Magnetic moments of Eu5Mn2Si6 (R-3m)

The starting structure is that of Nd5Mn2B6 (R-3m), with Nd replaced by Eu, and B replaced by Si.

Method
VASP relaxed the atoms and the lattice in PBE+U, with PBE PAW potentials (Si, Mn_pv, Eu), a 520 eV cutoff, Gaussian smearing of 0.1 eV, U = 6 eV on Eu f and 5×5×5 k-points along the computed cell's own vectors. The spins are collinear and spin–orbit coupling is left out, so no moment has an orbital part. An atom's moment is the part within a sphere round it, so the atoms' moments needn't add up to the cell's. In a test, such moments on V to Ni lay typically 0.2 to 0.4 μB from measured ordered moments. In a test, a search of spin orders like the one below ended with antiparallel spins for three in four known antiferromagnets, and with parallel ones for seven in eight ferromagnets.

Computing times, on virtual CPUs of a shared Intel Xeon server
Method | k-points | Work | Runs | Total CPU time
PBE+U (VASP) | 5×5×5 | 1 cell of 13 atoms, relaxed | 6 | 57 h
A total includes any relaxation, mostly from another method's geometry, and further runs for band edges, spin states, other properties or references, whose cells and meshes can differ.

The atoms moved far, or the cell changed much in shape, as it relaxed. So its bonds may not be those of the starting structure. The PBE+U formation energy is against the pure elements, each relaxed by the same method, and has no fitted corrections. In a test on known compounds, such values lay typically 0.05 eV per atom from measured enthalpies, and over 0.18 in one case of ten. It doesn't show whether the crystal is stable against other compounds.

Structure
The crystal is trigonal, R-3m (No. 166, hexagonal axes), with a = 6.825 Å, c = 24.410 Å. These and the sites are of the conventional cell, and the computed one has 13 atoms.

Element | Site | Position | Spin moment in PBE+U (μB)
Si | 18g | 0, 0.3345, 1/2 | 0.01
Mn | 6c | 0, 0, 0.1273 | −0.79
Eu | 3a | 0, 0, 0 | 6.86
Eu | 6c | 0, 0, 0.2587 | 6.84
Eu | 6c | 0, 0, 0.4110 | 6.83

Results
Net spin moment of the 13-atom cell: PBE+U gives 36.95 μB
Formation energy: PBE+U gives −0.084 eV/atom
Volume: PBE+U gives 25.25 Å³ per atom

In PBE+U the state given has antiparallel spins that don't cancel, and no gap or one of under 0.1 eV. Its spins started with sizes of 4 μB on Mn and 7 μB on Eu. The crystal was first relaxed from a start with the spin of Eu opposed to those of the 3d metals, and two other patterns of signs were then tried at that geometry. The first state is the one given. The nearest other had parallel spins, with a net moment of 39.06 μB for this cell, and lay 2 meV per atom of Eu or Mn above it. So small a difference leaves the true order open. The relaxation kept the symmetry of the atoms and their starting spins. Any distortions of under 0.02 Å were then averaged out.